Relaxed structures: Ni3Sn4

Biaxial strain was applied to Ni3Sn4 in the (010) plane. Positive strain is tensile. The atoms and the rest of the lattice relaxed, so that the only stress is the imposed one.

Ni3Sn4 (C2/m), -0.8% biaxial strain in the (010) plane, relaxed in PBEsol (GPAW):
{"group": "C2/m", "cell": {"a": 12.0, "b": 4.063, "c": 5.138, "beta": 105.23}, "sites": [["Ni", "2a", 0, 0, 0], ["Ni", "4i", 0.2154, 0, 0.3357], ["Sn", "4i", 0.0722, 0.5, 0.3118], ["Sn", "4i", 0.1715, 0, 0.8098]]}

Ni3Sn4 (C2/m), +0.8% biaxial strain in the (010) plane, relaxed in PBEsol (GPAW):
{"group": "C2/m", "cell": {"a": 12.194, "b": 4.001, "c": 5.221, "beta": 105.23}, "sites": [["Ni", "2a", 0, 0, 0], ["Ni", "4i", 0.216, 0, 0.3358], ["Sn", "4i", 0.0725, 0.5, 0.3137], ["Sn", "4i", 0.1711, 0, 0.8123]]}

Ni3Sn4 (C2/m), +1.6% biaxial strain in the (010) plane, relaxed in PBEsol (GPAW):
{"group": "C2/m", "cell": {"a": 12.291, "b": 3.968, "c": 5.262, "beta": 105.23}, "sites": [["Ni", "2a", 0, 0, 0], ["Ni", "4i", 0.2164, 0, 0.3356], ["Sn", "4i", 0.0727, 0.5, 0.3147], ["Sn", "4i", 0.1708, 0, 0.8137]]}

Ni3Sn4 (C2/m), +1.6% biaxial strain in the (010) plane, other dimensions held, relaxed in PBEsol (GPAW):
{"group": "C2/m", "cell": {"a": 12.291, "b": 4.032, "c": 5.262, "beta": 105.23}, "sites": [["Ni", "2a", 0, 0, 0], ["Ni", "4i", 0.2163, 0, 0.3361], ["Sn", "4i", 0.073, 0.5, 0.3134], ["Sn", "4i", 0.1712, 0, 0.8129]]}
